Relaxed structures from a DFT study of Nb on Ge's site in Ge (Fd-3m)

They can include metastable forms and reference structures, such as a clean host or a free molecule. Learned potentials proposed many of the starting structures, and made any amorphous part.

A periodic cell (Ge53Nb, charge -2, atomic moments summing to 0.6 μB), relaxed in HSE06:
54
Lattice="8.5147 -8.5147 0 8.5147 0 8.5147 0 -8.5147 8.5147" pbc="T T T"
Ge 7.986 -6.478 1.935
Nb 7.934 -9.141 2.044
Ge 2.017 -0.645 2.021
Ge 5.003 -3.542 2.12
Ge 6.318 -7.603 3.505
Ge 9.377 -10.785 3.623
Ge 3.604 -4.983 3.559
Ge 7.84 -9.244 4.896
Ge 10.646 -6.379 4.902
Ge 7.849 -3.501 4.978
Ge 5.02 -0.661 4.98
Ge 4.933 -6.372 5.106
Ge 2.238 -3.649 5.114
Ge 6.378 -10.617 6.33
Ge 9.227 -7.789 6.349
Ge 9.219 -13.565 6.442
Ge 12.141 -10.609 6.428
Ge 6.411 -4.895 6.423
Ge 3.428 -7.779 6.462
Ge 13.522 -6.348 7.742
Ge 7.795 -12.047 7.752
Ge 4.941 -9.217 7.767
Ge 10.647 -9.204 7.787
Ge 7.815 -6.371 7.798
Ge 10.665 -3.517 7.754
Ge 4.96 -3.55 7.902
Ge 1.72 -6.727 8.001
Ge 15.028 -10.448 8.971
Ge 11.918 -13.61 9.085
Ge 6.433 -13.499 9.231
Ge 3.535 -10.633 9.249
Ge 9.227 -10.647 9.208
Ge 6.369 -7.799 9.207
Ge 12.079 -7.74 9.178
Ge 9.255 -4.927 9.208
Ge 10.659 -12.1 10.591
Ge 7.815 -9.206 10.619
Ge 13.48 -9.133 10.588
Ge 4.908 -6.375 10.586
Ge 10.659 -6.358 10.628
Ge 7.863 -3.512 10.625
Ge 12.045 -16.367 12.026
Ge 9.187 -13.486 12.024
Ge 14.89 -13.458 11.97
Ge 12.086 -10.629 11.967
Ge 6.407 -10.623 12.075
Ge 9.239 -7.789 12.06
Ge 13.486 -12.043 13.402
Ge 10.689 -9.239 13.431
Ge 7.782 -6.343 13.425
Ge 12.071 -13.467 14.85
Ge 9.233 -10.543 14.939
Ge 15.012 -16.317 14.951
Ge 8.321 -8.732 16.406

A periodic cell (Ge53Nb, charge +1), relaxed in DD-RSH-CAM:
54
Lattice="8.5147 -8.5147 0 8.5147 0 8.5147 0 -8.5147 8.5147" pbc="T T T"
Nb 7.967 -9.056 2.008
Ge 7.898 -6.43 2.028
Ge 2.081 -0.619 2.027
Ge 5.018 -3.498 2.123
Ge 3.571 -4.941 3.476
Ge 9.28 -10.713 3.568
Ge 6.317 -7.74 3.574
Ge 10.656 -6.377 4.946
Ge 7.788 -9.24 5.005
Ge 4.908 -6.287 5.039
Ge 2.225 -3.601 5.038
Ge 7.852 -3.454 4.996
Ge 5.062 -0.662 4.996
Ge 9.233 -13.51 6.379
Ge 6.345 -10.68 6.371
Ge 12.115 -10.584 6.383
Ge 3.514 -7.793 6.376
Ge 9.243 -7.786 6.375
Ge 6.447 -4.916 6.383
Ge 7.83 -12.053 7.762
Ge 4.97 -9.197 7.761
Ge 10.65 -9.215 7.796
Ge 1.879 -6.635 7.846
Ge 7.812 -6.38 7.796
Ge 13.529 -6.363 7.781
Ge 4.895 -3.619 7.793
Ge 10.666 -3.506 7.782
Ge 14.979 -10.569 9
Ge 11.928 -13.614 9.151
Ge 6.426 -13.468 9.215
Ge 3.558 -10.607 9.217
Ge 9.23 -10.642 9.206
Ge 6.384 -7.8 9.206
Ge 12.093 -7.779 9.191
Ge 9.251 -4.941 9.191
Ge 10.622 -12.106 10.59
Ge 7.821 -9.207 10.604
Ge 13.461 -9.244 10.619
Ge 4.921 -6.408 10.591
Ge 10.651 -6.38 10.61
Ge 7.783 -3.567 10.614
Ge 14.853 -13.49 12.014
Ge 12.052 -10.689 12.016
Ge 9.236 -7.792 12.034
Ge 12.066 -16.346 12.076
Ge 9.203 -13.479 12.077
Ge 6.428 -10.602 12.072
Ge 13.457 -12.086 13.445
Ge 10.686 -9.212 13.407
Ge 7.817 -6.34 13.406
Ge 15.039 -16.266 14.95
Ge 12.06 -13.486 14.91
Ge 9.28 -10.508 14.954
Ge 8.274 -8.758 16.442

A periodic cell (Ge53Nb, atomic moments summing to 0.7 μB), relaxed in DD-RSH-CAM:
54
Lattice="8.5147 -8.5147 0 8.5147 0 8.5147 0 -8.5147 8.5147" pbc="T T T"
Ge 7.904 -6.441 2.03
Ge 2.075 -0.603 2.021
Nb 7.973 -9.051 2.058
Ge 5.009 -3.504 2.125
Ge 3.569 -4.941 3.5
Ge 9.302 -10.732 3.579
Ge 6.294 -7.722 3.591
Ge 10.653 -6.378 4.934
Ge 7.786 -9.239 4.99
Ge 7.848 -3.467 4.998
Ge 5.049 -0.664 4.998
Ge 4.908 -6.289 5.062
Ge 2.22 -3.598 5.057
Ge 9.232 -13.53 6.388
Ge 6.351 -10.679 6.364
Ge 12.127 -10.602 6.405
Ge 3.497 -7.8 6.384
Ge 9.241 -7.789 6.369
Ge 6.425 -4.901 6.408
Ge 7.823 -12.064 7.762
Ge 4.965 -9.207 7.76
Ge 10.652 -9.217 7.793
Ge 7.811 -6.378 7.791
Ge 13.526 -6.364 7.769
Ge 10.666 -3.507 7.768
Ge 1.832 -6.688 7.867
Ge 4.911 -3.598 7.856
Ge 15.023 -10.525 8.97
Ge 11.913 -13.631 9.118
Ge 6.419 -13.478 9.225
Ge 3.549 -10.611 9.224
Ge 9.227 -10.646 9.205
Ge 6.381 -7.802 9.203
Ge 12.092 -7.775 9.189
Ge 9.256 -4.941 9.187
Ge 10.629 -12.116 10.58
Ge 7.82 -9.208 10.606
Ge 13.484 -9.213 10.613
Ge 4.915 -6.399 10.581
Ge 10.656 -6.375 10.614
Ge 7.813 -3.545 10.6
Ge 14.866 -13.477 11.985
Ge 12.064 -10.68 11.987
Ge 9.236 -7.791 12.038
Ge 12.069 -16.346 12.066
Ge 9.198 -13.477 12.068
Ge 6.423 -10.606 12.077
Ge 13.465 -12.08 13.421
Ge 10.686 -9.229 13.403
Ge 7.802 -6.339 13.403
Ge 12.066 -13.481 14.891
Ge 15.035 -16.282 14.951
Ge 9.261 -10.513 14.953
Ge 8.311 -8.722 16.437

A periodic cell (Ge53Nb, charge -1, atomic moments summing to 1.3 μB), relaxed in DD-RSH-CAM:
54
Lattice="8.5147 -8.5147 0 8.5147 0 8.5147 0 -8.5147 8.5147" pbc="T T T"
Nb 8.027 -9.088 2.027
Ge 7.87 -6.434 2.047
Ge 2.084 -0.631 2.023
Ge 5.013 -3.529 2.128
Ge 3.601 -4.982 3.531
Ge 9.324 -10.725 3.641
Ge 6.324 -7.681 3.564
Ge 10.654 -6.37 4.925
Ge 7.831 -9.232 4.963
Ge 7.837 -3.5 4.985
Ge 5.037 -0.672 4.985
Ge 4.903 -6.392 5.073
Ge 2.238 -3.64 5.063
Ge 9.242 -13.538 6.426
Ge 6.361 -10.638 6.353
Ge 12.127 -10.617 6.403
Ge 9.241 -7.771 6.373
Ge 6.393 -4.929 6.392
Ge 3.441 -7.779 6.456
Ge 7.815 -12.046 7.755
Ge 4.954 -9.2 7.769
Ge 10.661 -9.208 7.781
Ge 7.811 -6.36 7.794
Ge 13.528 -6.347 7.753
Ge 10.67 -3.508 7.763
Ge 4.907 -3.614 7.854
Ge 1.773 -6.698 7.961
Ge 14.973 -10.518 8.947
Ge 11.904 -13.626 9.118
Ge 6.427 -13.476 9.22
Ge 3.559 -10.631 9.236
Ge 9.237 -10.639 9.202
Ge 6.383 -7.794 9.209
Ge 12.085 -7.745 9.178
Ge 9.244 -4.913 9.202
Ge 10.641 -12.102 10.588
Ge 7.827 -9.204 10.611
Ge 13.512 -9.189 10.56
Ge 4.923 -6.379 10.585
Ge 10.652 -6.355 10.614
Ge 7.822 -3.479 10.608
Ge 14.889 -13.451 11.982
Ge 12.085 -10.642 11.974
Ge 9.246 -7.785 12.048
Ge 12.068 -16.345 12.056
Ge 9.193 -13.479 12.053
Ge 6.423 -10.615 12.072
Ge 13.479 -12.05 13.413
Ge 10.695 -9.223 13.421
Ge 7.813 -6.329 13.414
Ge 15.017 -16.291 14.933
Ge 12.076 -13.464 14.869
Ge 9.246 -10.553 14.92
Ge 8.222 -8.838 16.4

A periodic cell (Ge53Nb, charge -2, atomic moments summing to 2.1 μB), relaxed in DD-RSH-CAM:
54
Lattice="8.5147 -8.5147 0 8.5147 0 8.5147 0 -8.5147 8.5147" pbc="T T T"
Ge 4.949 -3.546 1.99
Ge 1.905 -0.489 1.995
Ge 6.944 -5.531 2.943
Ge 6.481 -7.958 3.428
Ge 9.309 -10.666 3.478
Ge 3.607 -5.009 3.491
Ge 7.862 -9.313 4.92
Ge 4.98 -6.491 4.927
Ge 10.727 -6.445 4.924
Ge 2.155 -3.608 4.892
Ge 7.903 -3.56 4.945
Ge 5.018 -0.747 4.888
Ge 12.09 -10.679 6.312
Ge 9.234 -7.821 6.338
Ge 6.408 -5 6.317
Ge 9.282 -13.509 6.365
Ge 6.362 -10.624 6.355
Ge 3.458 -7.755 6.451
Ge 7.835 -12.042 7.696
Ge 10.661 -9.253 7.736
Ge 13.456 -6.428 7.687
Ge 4.988 -3.583 7.737
Ge 4.917 -9.214 7.773
Ge 7.811 -6.403 7.764
Ge 10.624 -3.508 7.778
Ge 1.886 -6.514 7.972
Ge 7.925 -0.467 7.971
Ge 6.432 -13.541 9.038
Ge 12.038 -13.52 9.101
Ge 14.936 -10.634 9.091
Ge 9.225 -10.647 9.186
Ge 3.429 -10.536 9.235
Ge 6.372 -7.811 9.194
Ge 12.061 -7.816 9.18
Ge 9.219 -4.966 9.193
Nb 8.542 -15.652 9.891
Ge 10.694 -12.06 10.561
Ge 13.478 -9.287 10.551
Ge 7.803 -9.228 10.606
Ge 4.936 -6.381 10.589
Ge 10.639 -6.397 10.601
Ge 7.795 -3.524 10.587
Ge 12.078 -16.406 11.997
Ge 9.365 -13.568 11.965
Ge 14.899 -13.485 12.004
Ge 6.417 -10.721 12.007
Ge 12.048 -10.629 12.045
Ge 9.219 -7.807 12.052
Ge 13.48 -12.064 13.429
Ge 10.635 -9.22 13.484
Ge 7.789 -6.374 13.456
Ge 14.921 -16.386 14.87
Ge 12.042 -13.462 14.87
Ge 9.175 -10.555 14.976

A periodic cell (Ge53Nb, charge -3, atomic moments summing to 1.4 μB), relaxed in DD-RSH-CAM:
54
Lattice="8.5147 -8.5147 0 8.5147 0 8.5147 0 -8.5147 8.5147" pbc="T T T"
Nb 8.437 -7.038 1.456
Ge 5.017 -3.61 1.948
Ge 1.841 -0.437 1.965
Ge 6.934 -5.53 2.93
Ge 6.554 -7.981 3.401
Ge 9.325 -10.654 3.473
Ge 3.636 -5.001 3.488
Ge 7.859 -9.335 4.928
Ge 5.023 -6.494 4.902
Ge 10.734 -6.442 4.925
Ge 2.162 -3.611 4.875
Ge 7.905 -3.579 4.937
Ge 5.015 -0.746 4.867
Ge 12.094 -10.68 6.312
Ge 9.235 -7.825 6.336
Ge 6.398 -4.989 6.325
Ge 9.298 -13.501 6.361
Ge 6.358 -10.614 6.362
Ge 3.46 -7.732 6.455
Ge 7.831 -12.039 7.671
Ge 10.667 -9.253 7.739
Ge 13.456 -6.419 7.663
Ge 4.899 -9.216 7.779
Ge 7.809 -6.402 7.762
Ge 4.985 -3.579 7.761
Ge 10.625 -3.495 7.782
Ge 1.839 -6.518 7.998
Ge 7.922 -0.413 8.008
Ge 6.542 -13.648 8.96
Ge 12.02 -13.526 9.105
Ge 14.94 -10.619 9.098
Ge 9.219 -10.654 9.182
Ge 6.368 -7.813 9.195
Ge 12.074 -7.807 9.178
Ge 9.222 -4.966 9.194
Ge 3.426 -10.538 9.267
Ge 10.682 -12.067 10.574
Ge 13.483 -9.28 10.567
Ge 7.799 -9.236 10.609
Ge 4.929 -6.383 10.593
Ge 10.65 -6.391 10.605
Ge 7.799 -3.52 10.591
Ge 12.052 -16.42 11.984
Ge 9.366 -13.603 11.969
Ge 14.898 -13.484 12.011
Ge 6.408 -10.743 12.003
Ge 12.039 -10.625 12.043
Ge 9.221 -7.808 12.052
Ge 13.473 -12.061 13.433
Ge 10.634 -9.218 13.496
Ge 7.792 -6.376 13.462
Ge 14.912 -16.4 14.868
Ge 12.026 -13.464 14.874
Ge 9.153 -10.543 14.995

A periodic cell (Ge53Nb, charge -3), relaxed in DD-RSH-CAM:
54
Lattice="8.5147 -8.5147 0 8.5147 0 8.5147 0 -8.5147 8.5147" pbc="T T T"
Ge 1.658 -0.616 1.586
Ge 7.952 -6.403 2.055
Ge 4.927 -3.538 2.117
Ge 9.274 -10.606 3.458
Ge 6.425 -7.741 3.511
Ge 3.531 -4.978 3.564
Ge 7.842 -9.207 4.897
Ge 10.633 -6.271 4.864
Ge 4.918 -6.432 4.983
Ge 2.072 -3.574 4.958
Ge 4.92 -0.673 5.03
Ge 7.64 -3.404 5.115
Ge 6.415 -10.641 6.33
Ge 9.273 -7.775 6.325
Ge 9.226 -13.581 6.42
Ge 12.043 -10.709 6.406
Ge 6.31 -4.999 6.439
Ge 3.451 -7.801 6.452
Ge 4.944 -9.267 7.742
Ge 7.805 -12.085 7.761
Ge 10.642 -9.236 7.788
Ge 7.816 -6.413 7.78
Ge 13.514 -6.385 7.774
Ge 10.675 -3.572 7.767
Ge 1.639 -6.857 7.92
Ge 4.951 -3.566 7.896
Ge 8.283 -0.417 8.025
Ge 12.002 -13.713 9.068
Ge 15.04 -10.545 9.098
Ge 9.229 -10.694 9.228
Ge 3.485 -10.6 9.234
Ge 6.383 -7.866 9.179
Ge 12.081 -7.805 9.213
Ge 9.218 -4.966 9.216
Ge 6.411 -13.477 9.255
Nb 10.56 -14.985 10.636
Ge 7.801 -9.261 10.626
Ge 13.552 -9.225 10.589
Ge 4.975 -6.534 10.637
Ge 10.63 -6.403 10.631
Ge 7.77 -3.542 10.62
Ge 10.599 -12.116 10.68
Ge 11.961 -16.703 11.857
Ge 14.877 -13.538 12.003
Ge 12.091 -10.659 11.994
Ge 6.29 -10.583 12.074
Ge 9.211 -7.829 12.074
Ge 9.067 -13.29 12.221
Ge 13.501 -12.081 13.423
Ge 10.675 -9.264 13.444
Ge 7.754 -6.402 13.469
Ge 12.086 -13.495 14.865
Ge 14.983 -16.39 15.001
Ge 9.245 -10.587 14.967

A periodic cell (Ge53Nb, charge -2, atomic moments summing to 0.7 μB), relaxed in DD-RSH-CAM:
54
Lattice="8.5147 -8.5147 0 8.5147 0 8.5147 0 -8.5147 8.5147" pbc="T T T"
Ge 7.979 -6.474 1.939
Nb 7.933 -9.14 2.045
Ge 2.022 -0.65 2.024
Ge 5.003 -3.541 2.121
Ge 6.318 -7.61 3.506
Ge 9.371 -10.784 3.621
Ge 3.602 -4.982 3.559
Ge 7.841 -9.243 4.9
Ge 10.647 -6.378 4.904
Ge 7.85 -3.499 4.979
Ge 5.021 -0.662 4.98
Ge 4.934 -6.372 5.101
Ge 2.234 -3.646 5.11
Ge 6.378 -10.618 6.33
Ge 9.215 -13.56 6.438
Ge 12.139 -10.61 6.427
Ge 9.229 -7.788 6.352
Ge 6.411 -4.897 6.422
Ge 3.433 -7.784 6.458
Ge 13.52 -6.35 7.743
Ge 7.795 -12.046 7.752
Ge 4.944 -9.218 7.767
Ge 10.649 -9.204 7.787
Ge 7.816 -6.37 7.797
Ge 10.665 -3.518 7.754
Ge 4.961 -3.55 7.898
Ge 1.725 -6.722 7.988
Ge 15.025 -10.451 8.978
Ge 11.92 -13.607 9.091
Ge 6.431 -13.497 9.229
Ge 3.536 -10.635 9.247
Ge 9.227 -10.645 9.208
Ge 6.37 -7.799 9.207
Ge 12.079 -7.741 9.18
Ge 9.255 -4.927 9.209
Ge 10.658 -12.097 10.592
Ge 7.815 -9.206 10.618
Ge 13.478 -9.134 10.589
Ge 4.911 -6.376 10.587
Ge 10.659 -6.358 10.626
Ge 7.862 -3.516 10.624
Ge 12.045 -16.365 12.028
Ge 9.188 -13.486 12.026
Ge 14.89 -13.459 11.973
Ge 12.085 -10.629 11.97
Ge 6.408 -10.623 12.077
Ge 9.239 -7.789 12.058
Ge 13.485 -12.043 13.402
Ge 10.687 -9.238 13.429
Ge 7.783 -6.344 13.423
Ge 12.072 -13.467 14.852
Ge 9.237 -10.542 14.94
Ge 15.012 -16.314 14.951
Ge 8.318 -8.735 16.405
